TiW2NiGe8 (Pm)

TiW2NiGe8 was derived from TiMo2NiGe8 (Pm; itself made from MoGe2 by substitution) by replacing Mo by W.

PBE: plane-wave DFT (GPAW), gave the structure
PET-OMat-S: machine-learned potential, relaxed for itself
LAK: meta-GGA DFT (VASP), at the PBE geometry

Computing times, on virtual CPUs of a shared server
Method | k-points | One run
PBE (GPAW) | 5×9×4 | 2.4 min on 8 CPUs
LAK (VASP) | 5×9×4 | not given
PET-OMat-S | n/a | under 1 s on 1 CPU
One run is the wall time to compute the 12-atom cell from scratch, at fixed geometry with those k-points, plus any analysis of its bands, orbitals and charges, which differs between methods.

The density of states is a broadened average over interpolated bands, and can be 20% or more from the value at the Fermi level itself. The properties listed below are for a state with no moment on Ni. The k-mesh alone can make changes of about 3% in the density of states, so its trend here is hardly resolved.

data_TiW2NiGe8
_symmetry_space_group_name_H-M 'Pm'
_symmetry_Int_Tables_number 6
_cell_length_a 6.593
_cell_length_b 3.508
_cell_length_c 8.486
_cell_angle_alpha 90
_cell_angle_beta 94.77
_cell_angle_gamma 90
loop_
_atom_site_label
_atom_site_fract_x
_atom_site_fract_y
_atom_site_fract_z
Ti1 0.7651 0.5 0.8397
Ni1 0.319 0 0.1401
Ge1 0.9259 0 0.6446
Ge2 0.9961 0.5 0.3975
Ge3 0.4507 0 0.8488
Ge4 0.5784 0.5 0.1134
Ge5 0.6068 0.5 0.547
Ge6 0.3369 0 0.4305
Ge7 0.1626 0.5 0.971
Ge8 0.9084 0 0.0719
W1 0.7104 0 0.3333
W2 0.2398 0.5 0.6622

Method | Formation energy (eV/atom) | Volume per atom (Å³) | Bulk modulus (GPa) | Density of states within 0.4 eV of E_F (states/eV per atom)
PBE | −0.051 | 16.30 | n/a | 0.35
PET-OMat-S | −0.041 | 16.31 | 114 | n/a
LAK | n/a | n/a | n/a | 0.30

It has no band gap in PBE. Local-orbital vdW-DF in the program SIESTA disagrees on the formation energy, giving 0.136 eV/atom.

At 0 K, PET-OMat-S finds no imaginary vibration in a supercell of 24 atoms.